Crystal record: Hf2W2AlC3 (P-3m1)

The starting structure is that of Nb4AlC3 (P6_3/mmc), with Nb replaced by equal parts of Hf and W in one ordered arrangement.

The geometry is from r2SCAN (VASP, 520 eV cutoff) under symmetry constraints. Values from PBE (VASP) and the machine-learned potential SevenNet-l3i5 follow a separate relaxation.

Computing times, on virtual CPUs of a shared server
Method | k-points | One run
r2SCAN (VASP) | 11×11×1 | not given
r2SCAN (GPAW) | 11×11×1 | 2.6 min on 8 CPUs
PBE (VASP) | 11×11×1 | not given
rSCAN (VASP) | 11×11×1 | not given
SevenNet-l3i5 | n/a | under 1 s on 1 CPU
One run is the wall time to compute the 16-atom cell from scratch, at fixed geometry with those k-points, plus any analysis of its bands, orbitals and charges, which differs between methods.

The density of states is a broadened average over interpolated bands, and can be 20% or more from the value at the Fermi level itself. The formation energy's elemental references include diamond-cubic C.

Property | r2SCAN | PBE | SevenNet-l3i5
Formation energy (eV/atom) | −0.415 | −0.368 | −0.318
Volume per atom (Å³) | 13.21 | 13.36 | 13.53
Density of states within 0.4 eV of E_F (states/eV per atom) | 0.31 | 0.34 | n/a

It has no band gap in r2SCAN, and the states at the Fermi level are mainly W d and Hf d.

At 0 K, SevenNet-l3i5 finds it unstable, with imaginary vibration at the zone centre (down to 172i cm⁻¹).

Trigonal, P-3m1 (No. 164), with a = 3.201 Å, c = 23.826 Å
C 2d (2/3, 1/3, 0.1151), 2d (2/3, 1/3, 0.3955), 1b (0, 0, 1/2), 1a (0, 0, 0)
Al 2d (1/3, 2/3, 0.2634)
Hf 2c (0, 0, 0.1658), 2d (1/3, 2/3, 0.0552)
W 2c (0, 0, 0.3536), 2d (1/3, 2/3, 0.4448)